Relaxed structures: V2O5

A uniaxial stress strained a sheet of V2O5 along a shortest lattice vector. Positive strain is tensile. The atoms and the rest of the lattice relaxed, so that the only stress is the imposed one.

A sheet of V2O5, -1.2% uniaxial strain along a shortest lattice vector, relaxed in PBE (Quantum ESPRESSO):
14
Lattice="0 -11.4137 0 3.5433 0 0 0 0 17.2329" pbc="T T F"
O 1.772 -7.517 6.401
O 1.772 -3.896 6.401
V 1.772 -7.441 7.978
V 1.772 -3.973 7.978
O 1.772 -5.707 8.425
O 0 -7.773 8.537
O 0 -3.64 8.537
O 1.772 -9.347 8.696
O 1.772 -2.067 8.696
O 0 0 8.808
V 0 -9.679 9.255
V 0 -1.734 9.255
O 0 -9.603 10.832
O 0 -1.81 10.832

A sheet of V2O5, +1.2% uniaxial strain along a shortest lattice vector, relaxed in PBE (Quantum ESPRESSO):
14
Lattice="0 -11.1829 0 3.6293 0 0 0 0 17.2329" pbc="T T F"
O 1.815 -7.43 6.367
O 1.815 -3.752 6.367
V 1.815 -7.326 7.942
V 1.815 -3.857 7.942
O 1.815 -5.591 8.385
O 0 -7.63 8.453
O 0 -3.552 8.453
O 1.815 -9.144 8.78
O 1.815 -2.039 8.78
O 0 0 8.848
V 0 -9.448 9.291
V 0 -1.735 9.291
O 0 -9.344 10.866
O 0 -1.839 10.866

A sheet of V2O5, +2.4% uniaxial strain along a shortest lattice vector, relaxed in PBE (Quantum ESPRESSO):
14
Lattice="0 -11.0872 0 3.6724 0 0 0 0 17.2329" pbc="T T F"
O 1.836 -7.386 6.362
O 1.836 -3.701 6.362
V 1.836 -7.277 7.936
V 1.836 -3.811 7.936
O 0 -7.57 8.424
O 1.836 -5.544 8.386
O 0 -3.517 8.424
O 1.836 -9.061 8.808
O 1.836 -2.027 8.808
O 0 0 8.847
V 0 -9.354 9.297
V 0 -1.733 9.297
O 0 -9.245 10.871
O 0 -1.842 10.871

A sheet of V2O5, +2.4% uniaxial strain along a shortest lattice vector, other dimensions held, relaxed in PBE (Quantum ESPRESSO):
14
Lattice="0 -11.2895 0 3.6724 0 0 0 0 17.2329" pbc="T T F"
O 1.836 -7.418 6.426
O 1.836 -3.871 6.426
V 1.836 -7.375 8.003
V 1.836 -3.915 8.003
O 0 -7.705 8.479
O 1.836 -5.645 8.494
O 0 -3.585 8.479
O 0 0 8.739
O 1.836 -9.229 8.754
O 1.836 -2.06 8.754
V 0 -9.56 9.23
V 0 -1.73 9.23
O 0 -9.516 10.807
O 0 -1.774 10.807
